Relaxed structures from a DFT study of As on O's site in Ga2O3 (R-3c)

They can include metastable forms and reference structures, such as a clean host or a free molecule. Learned potentials proposed many of the starting structures, and made any amorphous part.

A periodic cell (AsGa76O113, atomic moments summing to 0.7 μB), relaxed in r2SCAN:
190
Lattice="7.4783 10.0743 4.4812 12.4638 -1.4392 -4.4812 -4.9855 11.5135 -4.4812" pbc="T T T"
O 8.43 11.571 -7.961
O 5.679 10.206 -7.875
O 8.221 8.516 -7.844
Ga 7.379 10.168 -7.126
Ga 10.212 11.817 -6.474
Ga 7.465 7.213 -6.407
Ga 4.923 11.531 -6.426
O 9.211 4.396 -5.588
O 6.491 5.75 -5.598
O 11.495 5.75 -5.603
O 9.208 6.942 -5.581
O 4.196 7.036 -5.604
O 6.629 8.72 -5.583
O 11.882 8.709 -5.574
O 1.728 8.757 -5.615
O 3.975 10.066 -5.607
As 9.171 10.076 -5.603
O 1.724 11.387 -5.605
O 6.627 11.421 -5.621
O 11.881 11.448 -5.628
O 4.201 13.098 -5.6
O 9.207 13.21 -5.618
O 6.491 14.386 -5.601
O 11.497 14.411 -5.601
O 9.207 15.752 -5.612
Ga 7.462 4.305 -4.774
Ga 12.482 4.327 -4.783
Ga -0.003 8.642 -4.79
Ga 4.925 8.599 -4.781
Ga 7.465 12.928 -4.793
Ga 2.481 12.951 -4.769
Ga 9.97 17.286 -4.772
Ga 10.214 8.339 -4.726
Ga 12.521 13.007 -4.745
Ga 12.435 1.477 -4.225
Ga 9.939 5.644 -4.175
Ga 4.984 5.746 -4.188
Ga -2.481 10.09 -4.19
Ga 2.497 10.079 -4.201
Ga 12.508 10.098 -4.173
Ga 4.987 14.39 -4.185
Ga 9.967 14.4 -4.184
Ga 12.449 18.688 -4.204
Ga 7.378 9.978 -4.082
O 8.437 -0.002 -3.359
O 10.702 1.313 -3.389
O 8.225 2.994 -3.353
O 13.21 3.039 -3.382
O 5.958 4.308 -3.364
O 10.955 4.285 -3.352
O 3.248 5.618 -3.369
O 13.224 5.636 -3.365
O 0.77 7.319 -3.369
O 3.463 8.627 -3.372
O 0.776 9.934 -3.381
O 3.249 11.646 -3.368
O 8.22 11.632 -3.362
O -1.654 11.662 -3.446
O 10.954 12.943 -3.377
O 0.994 12.966 -3.374
O 5.961 12.95 -3.357
O 3.255 14.269 -3.355
O 8.228 14.258 -3.365
O 13.235 14.27 -3.352
O -1.724 14.373 -3.402
O 5.74 15.958 -3.357
O 10.726 15.959 -3.367
O 15.716 15.97 -3.351
O 8.451 17.265 -3.357
O 13.438 17.269 -3.362
O 10.719 18.574 -3.365
O 8.218 5.593 -3.342
O 10.738 7.221 -3.317
O 5.721 7.306 -3.338
O -1.508 8.647 -3.348
O 13.46 8.634 -3.344
O 5.681 9.937 -3.329
O 10.81 9.929 -3.276
O 13.243 11.66 -3.342
O 8.429 8.578 -3.243
Ga 4.975 2.876 -2.548
Ga 9.961 2.86 -2.527
Ga 14.931 3 -2.543
Ga -2.489 7.189 -2.535
Ga 2.512 7.181 -2.541
Ga 7.451 7.156 -2.498
Ga 12.49 7.189 -2.501
Ga 0.044 11.499 -2.547
Ga 4.969 11.53 -2.518
Ga 9.979 11.502 -2.534
Ga 14.968 11.519 -2.523
Ga 2.503 15.836 -2.525
Ga 7.473 15.822 -2.537
Ga 12.46 15.832 -2.531
Ga 9.952 20.141 -2.542
Ga 2.502 4.321 -1.957
Ga 0.057 8.592 -1.981
Ga 17.453 12.936 -1.954
Ga 7.477 12.954 -1.951
Ga 9.951 17.259 -1.954
Ga 4.975 0.008 -1.944
Ga 7.48 4.302 -1.943
Ga 12.444 4.317 -1.941
Ga 4.979 8.631 -1.932
Ga 9.939 8.637 -1.914
Ga 14.953 8.643 -1.947
Ga 12.461 12.942 -1.936
Ga 2.502 12.972 -1.945
Ga 0.021 17.281 -1.941
Ga 4.99 17.276 -1.938
O 1.516 2.894 -1.16
O 4.216 1.591 -1.132
O 6.494 2.876 -1.124
O -0.75 4.198 -1.132
O 4.239 4.203 -1.131
O 9.215 4.185 -1.114
O 1.748 5.888 -1.128
O 6.727 5.873 -1.108
O 11.71 5.876 -1.106
O 16.692 5.89 -1.122
O 4.011 7.192 -1.121
O 8.993 7.18 -1.079
O 13.975 7.206 -1.11
O 1.776 8.494 -1.128
O 6.699 8.497 -1.086
O 11.692 8.485 -1.107
O 16.682 8.502 -1.128
O 4.23 10.207 -1.112
O 9.207 10.212 -1.107
O 14.192 10.203 -1.112
O 1.559 11.522 -1.12
O 6.496 11.514 -1.12
O 11.481 11.517 -1.104
O 16.456 11.51 -1.125
O 4.233 12.83 -1.117
O 9.214 12.82 -1.131
O 14.194 12.818 -1.112
O 1.777 14.55 -1.113
O 6.72 14.52 -1.123
O 11.703 14.511 -1.13
O 4.022 15.842 -1.108
O 8.983 15.823 -1.128
O 6.724 17.14 -1.113
O 1.748 17.151 -1.111
O 4.234 18.843 -1.11
O 6.496 20.143 -1.136
Ga 2.464 1.439 -0.327
Ga 9.972 5.747 -0.279
Ga 4.989 5.763 -0.292
Ga 2.501 10.075 -0.292
Ga 7.467 10.071 -0.292
Ga 12.453 10.064 -0.297
Ga 17.432 10.076 -0.314
Ga 4.99 14.396 -0.294
Ga 9.965 14.386 -0.304
Ga 2.499 18.718 -0.287
Ga 5.013 2.898 0.265
Ga 2.493 7.22 0.283
Ga 7.484 7.195 0.313
Ga 12.455 7.191 0.31
Ga 4.983 11.517 0.299
Ga 9.968 11.512 0.293
Ga 14.939 11.509 0.301
Ga 2.518 15.846 0.305
Ga 7.478 15.83 0.288
O 5.751 4.456 1.121
O 3.486 5.799 1.113
O 8.461 5.756 1.138
O 5.748 7.067 1.133
O 10.725 7.061 1.136
O 3.255 8.773 1.12
O 8.231 8.767 1.127
O 13.209 8.763 1.119
O 5.963 10.078 1.12
O 10.946 10.073 1.12
O 3.253 11.391 1.128
O 8.232 11.383 1.113
O 13.207 11.379 1.123
O 5.744 13.089 1.113
O 10.722 13.084 1.109
O 3.481 14.395 1.124
O 8.456 14.395 1.104
O 5.747 15.704 1.124
Ga 4.987 8.641 1.942
Ga 9.965 8.636 1.946
Ga 7.486 12.953 1.928
Ga 7.469 10.081 2.528
O 9.207 9.938 3.347
O 6.694 11.651 3.325
O 6.497 8.64 3.363

A periodic cell (AsGa76O113, charge +2, atomic moments summing to 0.8 μB), relaxed in r2SCAN:
190
Lattice="7.4783 10.0743 4.4812 12.4638 -1.4392 -4.4812 -4.9855 11.5135 -4.4812" pbc="T T T"
O 8.362 11.489 -8.019
O 8.216 8.481 -7.898
O 5.64 10.194 -7.886
Ga 7.331 10.088 -7.203
Ga 7.5 7.19 -6.428
Ga 4.965 11.525 -6.431
As 9.566 10.096 -6.238
Ga 10.405 12.147 -6.131
O 9.222 4.424 -5.594
O 6.508 5.765 -5.596
O 11.497 5.756 -5.596
O 9.229 7.004 -5.582
O 4.237 7.062 -5.613
O 1.755 8.766 -5.608
O 6.772 8.802 -5.617
O 4.019 10.073 -5.611
O 6.775 11.344 -5.636
O 1.735 11.379 -5.597
O 12.011 11.464 -5.565
O 4.234 13.077 -5.589
O 9.148 13.321 -5.578
O 11.496 14.348 -5.613
O 6.491 14.388 -5.6
O 9.216 15.78 -5.628
O 11.827 8.741 -5.55
Ga 7.481 4.319 -4.768
Ga 12.48 4.325 -4.788
Ga 0.029 8.622 -4.787
Ga 4.978 8.62 -4.796
Ga 2.491 12.944 -4.774
Ga 7.451 12.945 -4.772
Ga 9.969 17.304 -4.782
Ga 12.622 13.045 -4.665
Ga 10.103 8.434 -4.637
Ga -2.503 9.944 -4.312
Ga 12.412 1.471 -4.235
Ga 9.964 5.677 -4.18
Ga 4.999 5.759 -4.183
Ga 2.516 10.071 -4.199
Ga 4.987 14.392 -4.184
Ga 12.431 18.675 -4.231
Ga 7.372 10.041 -4.118
Ga 12.544 10.097 -4.128
Ga 9.964 14.444 -4.149
O 8.3 11.58 -3.49
O 8.443 0.007 -3.357
O 10.712 1.295 -3.358
O 13.19 3.028 -3.387
O 5.966 4.321 -3.356
O 10.957 4.293 -3.352
O 3.264 5.621 -3.37
O 8.236 5.618 -3.356
O 13.229 5.631 -3.372
O 0.775 7.322 -3.368
O 5.764 7.341 -3.386
O -1.5 8.608 -3.364
O 3.485 8.628 -3.375
O 8.484 8.649 -3.403
O 0.778 9.932 -3.37
O 5.691 9.948 -3.358
O 10.772 9.937 -3.372
O 3.25 11.646 -3.364
O 0.975 12.946 -3.361
O 5.985 12.933 -3.373
O 10.959 12.946 -3.406
O -1.757 14.322 -3.355
O 3.252 14.258 -3.363
O 5.749 15.956 -3.364
O 10.749 15.974 -3.368
O 15.737 15.977 -3.356
O 8.464 17.265 -3.36
O 13.446 17.282 -3.359
O 10.717 18.579 -3.371
O 8.231 3.006 -3.343
O 10.739 7.251 -3.303
O 13.471 8.63 -3.341
O 13.265 11.666 -3.296
O 8.229 14.254 -3.337
O 13.281 14.285 -3.325
O -1.785 11.423 -3.239
Ga 14.894 3.056 -2.592
Ga 2.516 7.189 -2.553
Ga 4.98 2.889 -2.531
Ga 9.964 2.868 -2.528
Ga -2.47 7.178 -2.526
Ga 7.491 7.189 -2.54
Ga 12.501 7.184 -2.507
Ga 0.13 11.476 -2.488
Ga 4.973 11.527 -2.517
Ga 9.991 11.51 -2.539
Ga 14.997 11.52 -2.5
Ga 2.508 15.836 -2.538
Ga 7.481 15.834 -2.529
Ga 12.479 15.843 -2.523
Ga 9.963 20.151 -2.547
Ga 2.497 4.325 -1.963
Ga 0.038 8.602 -1.963
Ga 17.461 12.947 -1.955
Ga 0.012 17.256 -1.959
Ga 5.004 17.257 -1.965
Ga 9.974 17.27 -1.953
Ga 4.977 0.003 -1.928
Ga 7.476 4.308 -1.942
Ga 12.436 4.329 -1.939
Ga 4.988 8.628 -1.948
Ga 9.987 8.641 -1.886
Ga 14.957 8.649 -1.946
Ga 12.482 12.943 -1.891
Ga 2.527 12.973 -1.94
Ga 7.482 12.975 -1.939
O 6.738 8.507 -1.152
O 6.528 11.512 -1.155
O 9.224 12.814 -1.151
O 4.204 18.812 -1.165
O 1.502 2.902 -1.149
O 6.484 2.865 -1.117
O -0.753 4.196 -1.132
O 4.227 4.177 -1.119
O 9.213 4.181 -1.117
O 1.75 5.891 -1.131
O 6.729 5.884 -1.129
O 11.709 5.889 -1.11
O 16.696 5.871 -1.135
O 4.021 7.189 -1.139
O 8.992 7.197 -1.13
O 13.974 7.218 -1.113
O 1.769 8.507 -1.133
O 11.718 8.508 -1.114
O 16.684 8.492 -1.142
O 4.257 10.205 -1.119
O 9.217 10.21 -1.138
O 14.207 10.21 -1.098
O 1.588 11.509 -1.106
O 11.485 11.506 -1.12
O 16.47 11.525 -1.115
O 4.257 12.826 -1.123
O 14.21 12.826 -1.084
O 1.82 14.55 -1.105
O 6.73 14.529 -1.119
O 11.713 14.519 -1.131
O 4.036 15.84 -1.117
O 9.004 15.832 -1.126
O 1.737 17.131 -1.12
O 6.735 17.141 -1.128
O 6.502 20.126 -1.127
O 4.18 1.533 -1.042
Ga 2.407 1.457 -0.301
Ga 9.969 5.749 -0.3
Ga 4.998 5.756 -0.312
Ga 2.534 10.065 -0.289
Ga 7.479 10.072 -0.304
Ga 12.475 10.071 -0.277
Ga 17.419 10.07 -0.327
Ga 5.007 14.394 -0.291
Ga 9.975 14.392 -0.305
Ga 2.461 18.698 -0.319
Ga 4.991 2.88 0.281
Ga 2.493 7.226 0.263
Ga 7.48 7.189 0.286
Ga 12.468 7.192 0.31
Ga 4.995 11.515 0.299
Ga 9.977 11.516 0.292
Ga 14.943 11.519 0.321
Ga 7.49 15.832 0.29
Ga 2.568 15.851 0.305
O 5.747 4.441 1.12
O 3.495 5.8 1.095
O 8.464 5.752 1.107
O 5.751 7.062 1.111
O 10.727 7.063 1.109
O 3.258 8.768 1.108
O 8.235 8.764 1.097
O 13.21 8.765 1.131
O 5.975 10.068 1.094
O 10.954 10.079 1.118
O 3.265 11.392 1.131
O 8.245 11.381 1.107
O 13.201 11.387 1.15
O 5.754 13.083 1.103
O 10.733 13.078 1.115
O 3.5 14.394 1.13
O 8.47 14.388 1.1
O 5.762 15.697 1.123
Ga 4.991 8.633 1.921
Ga 9.97 8.637 1.894
Ga 7.484 12.951 1.919
Ga 7.476 10.077 2.515
O 6.493 8.639 3.345
O 9.227 9.92 3.346
O 6.682 11.645 3.309

A periodic cell (AsGa76O113, charge +5), relaxed in r2SCAN:
190
Lattice="7.4783 10.0743 4.4812 12.4638 -1.4392 -4.4812 -4.9855 11.5135 -4.4812" pbc="T T T"
Ga 7.435 10.13 -8.575
O 5.694 10.171 -7.868
O 8.44 11.568 -7.829
O 8.309 8.767 -7.579
Ga 10.101 11.698 -6.574
Ga 7.471 7.119 -6.463
Ga 4.961 11.481 -6.48
As 7.849 9.979 -5.769
O 9.197 4.459 -5.616
O 6.493 5.748 -5.603
O 11.459 5.769 -5.591
O 4.246 7.089 -5.613
O 9.186 7.108 -5.586
O 6.7 8.701 -5.596
O 1.724 8.775 -5.6
O 11.668 8.769 -5.6
O 4.017 10.072 -5.603
O 6.746 11.328 -5.632
O 1.728 11.388 -5.608
O 11.685 11.4 -5.601
O 4.248 13.042 -5.599
O 9.2 13.035 -5.608
O 6.507 14.352 -5.602
O 11.471 14.387 -5.625
O 9.212 15.69 -5.598
Ga 7.46 4.303 -4.769
Ga 12.46 4.34 -4.783
Ga -0.009 8.64 -4.785
Ga 2.498 12.95 -4.781
Ga 12.472 12.967 -4.767
Ga 9.959 17.266 -4.777
Ga 4.941 8.653 -4.719
Ga 7.49 12.949 -4.735
Ga 10.083 8.47 -4.62
Ga 12.443 1.539 -4.16
Ga 9.968 5.675 -4.175
Ga 4.976 5.768 -4.191
Ga 2.454 10.084 -4.196
Ga 12.46 10.081 -4.183
Ga 4.996 14.376 -4.188
Ga 9.986 14.411 -4.187
Ga 12.389 18.669 -4.163
Ga -2.443 10.084 -4.132
O 8.433 -0.015 -3.376
O 10.717 1.278 -3.367
O 8.224 2.992 -3.36
O 13.234 3.043 -3.357
O 5.969 4.337 -3.356
O 10.952 4.268 -3.36
O 3.243 5.648 -3.369
O 8.239 5.595 -3.362
O 13.209 5.618 -3.361
O 0.735 7.343 -3.365
O 5.729 7.344 -3.36
O 8.452 8.593 -3.365
O 13.409 8.633 -3.356
O 3.447 8.656 -3.352
O 10.689 9.918 -3.402
O 0.718 9.96 -3.368
O 3.205 11.646 -3.359
O 8.301 11.597 -3.403
O 13.194 11.647 -3.354
O 5.994 12.926 -3.368
O 0.964 12.975 -3.362
O 10.967 12.977 -3.37
O 3.261 14.243 -3.355
O 8.249 14.244 -3.356
O 13.234 14.271 -3.365
O -1.738 14.353 -3.431
O 5.744 15.941 -3.353
O 10.743 15.977 -3.376
O 15.729 16.01 -3.382
O 8.461 17.263 -3.361
O 13.487 17.279 -3.384
O 10.689 18.581 -3.358
O 10.717 7.248 -3.292
O -1.526 8.636 -3.343
O 5.69 9.977 -3.341
O -1.76 11.702 -3.319
Ga 7.455 10.066 -2.747
Ga 4.985 2.902 -2.553
Ga 7.455 7.112 -2.556
Ga 2.463 7.201 -2.55
Ga 10.037 11.543 -2.56
Ga 4.912 11.56 -2.554
Ga 9.953 2.844 -2.523
Ga 14.961 2.967 -2.544
Ga -2.474 7.177 -2.531
Ga 12.492 7.169 -2.508
Ga 0.012 11.532 -2.534
Ga 14.93 11.516 -2.527
Ga 2.499 15.805 -2.541
Ga 7.481 15.842 -2.542
Ga 12.463 15.828 -2.535
Ga 9.936 20.149 -2.528
Ga 2.502 4.352 -1.96
Ga -0.006 8.644 -1.957
Ga -0.003 17.263 -1.97
Ga 4.981 0.017 -1.95
Ga 7.483 4.299 -1.94
Ga 12.442 4.305 -1.935
Ga 4.904 8.647 -1.929
Ga 9.993 8.568 -1.866
Ga 14.925 8.642 -1.946
Ga 17.432 12.948 -1.947
Ga 2.475 12.957 -1.944
Ga 7.503 13.02 -1.926
Ga 12.466 12.965 -1.939
Ga 4.987 17.26 -1.93
Ga 9.971 17.274 -1.94
O 6.748 8.648 -1.261
O 6.608 11.431 -1.255
O 16.694 8.475 -1.154
O 9.093 10.154 -1.238
O 4.23 1.581 -1.135
O 1.475 2.906 -1.143
O 6.499 2.876 -1.124
O -0.766 4.163 -1.123
O 4.233 4.202 -1.134
O 9.214 4.165 -1.114
O 1.726 5.899 -1.127
O 6.721 5.918 -1.116
O 11.707 5.874 -1.103
O 16.731 5.905 -1.128
O 3.993 7.206 -1.114
O 8.963 7.169 -1.09
O 13.971 7.193 -1.114
O 1.719 8.516 -1.131
O 11.704 8.5 -1.098
O 4.214 10.234 -1.093
O 14.188 10.203 -1.11
O 1.482 11.523 -1.118
O 11.45 11.486 -1.131
O 16.454 11.517 -1.132
O 4.253 12.815 -1.117
O 9.229 12.809 -1.118
O 14.187 12.816 -1.117
O 1.739 14.518 -1.118
O 6.716 14.53 -1.112
O 11.707 14.528 -1.125
O 3.997 15.838 -1.097
O 8.984 15.835 -1.133
O 1.716 17.106 -1.147
O 6.713 17.151 -1.114
O 4.217 18.885 -1.07
O 6.446 20.191 -1.099
Ga 2.522 1.523 -0.366
Ga 2.468 18.602 -0.361
Ga 9.981 5.717 -0.279
Ga 4.974 5.77 -0.311
Ga 2.453 10.079 -0.293
Ga 12.463 10.065 -0.286
Ga 17.358 10.076 -0.316
Ga 4.988 14.401 -0.29
Ga 9.976 14.414 -0.304
Ga 7.473 10.08 -0.169
Ga 5.026 2.912 0.268
Ga 7.507 7.138 0.305
Ga 2.464 7.208 0.274
Ga 12.462 7.179 0.314
Ga 4.911 11.52 0.304
Ga 14.924 11.516 0.304
Ga 9.997 11.562 0.291
Ga 2.501 15.802 0.301
Ga 7.48 15.849 0.287
O 5.754 4.483 1.101
O 3.496 5.808 1.115
O 10.721 7.046 1.139
O 5.781 7.141 1.127
O 8.245 8.749 1.119
O 3.199 8.775 1.104
O 13.176 8.77 1.137
O 5.942 10.068 1.111
O 10.87 10.08 1.131
O 3.207 11.385 1.13
O 8.236 11.404 1.111
O 13.18 11.383 1.111
O 5.768 13.022 1.125
O 10.725 13.107 1.121
O 3.484 14.375 1.122
O 8.469 14.416 1.102
O 5.746 15.678 1.13
O 8.474 5.741 1.153
Ga 4.893 8.637 1.912
Ga 7.501 13.016 1.928
Ga 9.995 8.594 1.955
Ga 7.473 10.073 2.351
O 6.663 8.74 3.537
O 9.073 10.011 3.501
O 6.738 11.499 3.479

A periodic cell (AsGa76O113, charge +4, atomic moments summing to 0.7 μB), relaxed in r2SCAN:
190
Lattice="7.4783 10.0743 4.4812 12.4638 -1.4392 -4.4812 -4.9855 11.5135 -4.4812" pbc="T T T"
Ga 7.483 10.088 -8.423
O 8.295 8.468 -7.888
O 5.69 10.17 -7.873
O 8.49 11.615 -7.907
Ga 10.087 11.685 -6.582
Ga 7.47 7.131 -6.484
Ga 4.958 11.499 -6.471
As 7.781 10.066 -5.763
O 9.206 4.455 -5.607
O 6.497 5.749 -5.603
O 11.46 5.766 -5.598
O 4.243 7.083 -5.605
O 9.187 7.115 -5.605
O 6.697 8.683 -5.591
O 1.736 8.776 -5.605
O 11.66 8.768 -5.599
O 4.019 10.074 -5.603
O 1.732 11.387 -5.608
O 11.678 11.4 -5.605
O 9.191 13.029 -5.609
O 4.237 13.06 -5.597
O 6.501 14.373 -5.598
O 11.472 14.391 -5.621
O 9.212 15.686 -5.607
O 6.663 11.415 -5.527
Ga 7.465 4.307 -4.773
Ga 12.466 4.345 -4.787
Ga 0.012 8.628 -4.788
Ga 2.494 12.95 -4.778
Ga 12.467 12.966 -4.768
Ga 9.956 17.261 -4.781
Ga 4.959 8.648 -4.729
Ga 7.478 12.981 -4.716
Ga 10.038 8.505 -4.635
Ga 12.433 1.54 -4.19
Ga 9.968 5.689 -4.182
Ga 4.986 5.768 -4.192
Ga -2.414 10.049 -4.185
Ga 2.467 10.084 -4.196
Ga 12.453 10.079 -4.188
Ga 4.983 14.384 -4.185
Ga 9.988 14.407 -4.192
Ga 12.403 18.651 -4.175
O 8.439 -0.012 -3.374
O 10.719 1.287 -3.363
O 8.225 2.992 -3.36
O 13.234 3.042 -3.367
O 5.973 4.332 -3.357
O 10.954 4.277 -3.368
O 8.241 5.597 -3.362
O 13.214 5.623 -3.369
O 3.251 5.65 -3.367
O 0.749 7.337 -3.369
O 5.726 7.34 -3.35
O -1.501 8.614 -3.362
O 13.411 8.634 -3.361
O 3.455 8.657 -3.352
O 10.683 9.93 -3.406
O 0.727 9.956 -3.37
O 3.209 11.649 -3.358
O 13.195 11.643 -3.356
O 0.958 12.968 -3.361
O 10.966 12.976 -3.368
O 3.248 14.248 -3.355
O -1.727 14.35 -3.424
O 8.255 14.259 -3.354
O 13.23 14.262 -3.365
O 5.752 15.946 -3.358
O 15.732 15.948 -3.373
O 10.739 15.973 -3.378
O 8.466 17.268 -3.37
O 13.462 17.256 -3.378
O 10.697 18.58 -3.363
O 10.716 7.265 -3.314
O 8.465 8.568 -3.321
O 5.69 9.975 -3.33
O -1.781 11.67 -3.309
O 8.291 11.651 -3.345
O 5.98 12.963 -3.336
Ga 7.47 10.069 -2.801
Ga 14.964 2.964 -2.551
Ga 4.99 2.9 -2.545
Ga 9.957 2.853 -2.525
Ga 7.448 7.108 -2.544
Ga -2.478 7.176 -2.54
Ga 2.472 7.207 -2.548
Ga 12.484 7.173 -2.526
Ga 0.001 11.521 -2.535
Ga 10.041 11.544 -2.548
Ga 14.932 11.513 -2.527
Ga 4.92 11.569 -2.547
Ga 2.502 15.817 -2.53
Ga 7.49 15.847 -2.544
Ga 12.461 15.825 -2.537
Ga 9.947 20.148 -2.533
Ga 4.989 0.016 -1.954
Ga 2.514 4.362 -1.964
Ga -0.01 8.644 -1.958
Ga 0.017 17.266 -1.952
Ga 7.484 4.297 -1.942
Ga 12.444 4.306 -1.949
Ga 9.983 8.563 -1.87
Ga 14.928 8.64 -1.949
Ga 4.913 8.651 -1.923
Ga 17.43 12.948 -1.95
Ga 2.469 12.96 -1.944
Ga 7.51 13.013 -1.914
Ga 12.471 12.966 -1.942
Ga 4.996 17.243 -1.949
Ga 9.982 17.276 -1.947
O 1.489 2.922 -1.179
O 16.683 8.481 -1.153
O 6.745 8.637 -1.246
O 9.098 10.16 -1.235
O 6.598 11.433 -1.242
O 4.256 18.845 -1.157
O 4.227 1.574 -1.13
O 6.496 2.876 -1.121
O -0.764 4.172 -1.132
O 4.24 4.205 -1.129
O 9.214 4.171 -1.118
O 1.732 5.903 -1.129
O 6.72 5.909 -1.115
O 11.711 5.877 -1.124
O 16.715 5.894 -1.128
O 3.996 7.21 -1.113
O 8.968 7.163 -1.08
O 13.971 7.192 -1.122
O 1.719 8.518 -1.132
O 11.704 8.506 -1.115
O 4.211 10.235 -1.091
O 14.19 10.203 -1.113
O 1.479 11.522 -1.12
O 11.457 11.491 -1.131
O 16.462 11.511 -1.129
O 4.243 12.815 -1.114
O 9.237 12.82 -1.099
O 14.192 12.815 -1.118
O 1.734 14.521 -1.116
O 6.724 14.53 -1.108
O 11.712 14.527 -1.124
O 4.005 15.824 -1.11
O 8.993 15.84 -1.138
O 1.742 17.134 -1.132
O 6.726 17.144 -1.124
O 6.473 20.179 -1.114
Ga 2.505 1.525 -0.386
Ga 9.991 5.72 -0.287
Ga 4.976 5.774 -0.299
Ga 2.454 10.079 -0.292
Ga 12.464 10.066 -0.29
Ga 17.377 10.064 -0.318
Ga 4.99 14.398 -0.292
Ga 9.981 14.425 -0.302
Ga 2.533 18.653 -0.331
Ga 7.471 10.078 -0.169
Ga 5.025 2.913 0.277
Ga 7.51 7.139 0.312
Ga 2.475 7.212 0.277
Ga 12.473 7.184 0.296
Ga 4.914 11.517 0.304
Ga 14.93 11.514 0.301
Ga 9.999 11.568 0.3
Ga 2.501 15.804 0.299
Ga 7.479 15.849 0.282
O 5.757 4.482 1.112
O 8.477 5.731 1.133
O 3.498 5.806 1.117
O 10.742 7.046 1.108
O 5.778 7.132 1.119
O 3.215 8.775 1.108
O 8.241 8.755 1.116
O 13.188 8.772 1.128
O 5.945 10.078 1.116
O 10.881 10.078 1.12
O 3.209 11.386 1.127
O 8.239 11.401 1.117
O 13.186 11.384 1.114
O 5.77 13.024 1.12
O 10.738 13.109 1.12
O 3.484 14.369 1.121
O 8.472 14.424 1.096
O 5.749 15.675 1.127
Ga 4.919 8.637 1.932
Ga 10 8.582 1.928
Ga 7.507 13.02 1.915
Ga 7.47 10.076 2.394
O 6.601 8.72 3.479
O 9.092 9.997 3.479
O 6.748 11.508 3.493
